Relaxed structures: CsMn2P2

In CsMn2P2, one Cs atom in 5 was replaced by K or Ba. All runs used one cell of 25 atoms, in which the atoms and the lattice relaxed.

K substituting for Cs in CsMn2P2 (I4/mmm), 1 in 5, spin-polarized, relaxed in PBEsol:
{"group": "I4/m", "cell": {"a": 8.377, "c": 14.28}, "sites": [["Cs", "8h", 0.0995, 0.2998, 0.5], ["K", "2a", 0, 0, 0], ["Mn", "4d", 0, 0.5, 0.25], ["Mn", "16i", 0.1002, 0.7997, 0.2495], ["P", "4e", 0, 0, 0.3355], ["P", "16i", 0.1, 0.2999, 0.1631]]}

Ba substituting for Cs in CsMn2P2 (I4/mmm), 1 in 5, spin-polarized, relaxed in PBEsol:
{"group": "I4/m", "cell": {"a": 8.354, "c": 14.036}, "sites": [["Ba", "2a", 0, 0, 0], ["Cs", "8h", 0.0919, 0.2979, 0.5], ["Mn", "4d", 0, 0.5, 0.25], ["Mn", "16i", 0.1008, 0.7989, 0.2498], ["P", "4e", 0, 0, 0.3363], ["P", "16i", 0.0992, 0.2978, 0.16]]}
